Relaxed structures: CaPbZr2O6

In CaPbZr2O6, every Ca atom was replaced by Sn or Ba. Each began in the structure of CaPbZr2O6, and the atoms and the lattice relaxed within its symmetry.

CaPbZr2O6 (P4/mmm), unstable to distortion according to a learned potential, relaxed in PBE (VASP):
{"group": "P4/mmm", "cell": {"a": 4.16, "c": 8.329}, "sites": [["Ca", "1d", 0.5, 0.5, 0.5], ["O", "1a", 0, 0, 0], ["O", "1b", 0, 0, 0.5], ["O", "4i", 0, 0.5, 0.261], ["Pb", "1c", 0.5, 0.5, 0], ["Zr", "2g", 0, 0, 0.2535]]}

SnPbZr2O6 (P4/mmm), unstable to distortion according to a learned potential, relaxed in PBE (VASP):
{"group": "P4/mmm", "cell": {"a": 4.18, "c": 8.361}, "sites": [["O", "1a", 0, 0, 0], ["O", "1b", 0, 0, 0.5], ["O", "4i", 0, 0.5, 0.2512], ["Pb", "1c", 0.5, 0.5, 0], ["Sn", "1d", 0.5, 0.5, 0.5], ["Zr", "2g", 0, 0, 0.2509]]}

BaPbZr2O6 (P4/mmm), unstable to distortion according to a learned potential, relaxed in PBE (VASP):
{"group": "P4/mmm", "cell": {"a": 4.209, "c": 8.412}, "sites": [["Ba", "1d", 0.5, 0.5, 0.5], ["O", "1a", 0, 0, 0], ["O", "1b", 0, 0, 0.5], ["O", "4i", 0, 0.5, 0.2494], ["Pb", "1c", 0.5, 0.5, 0], ["Zr", "2g", 0, 0, 0.2477]]}
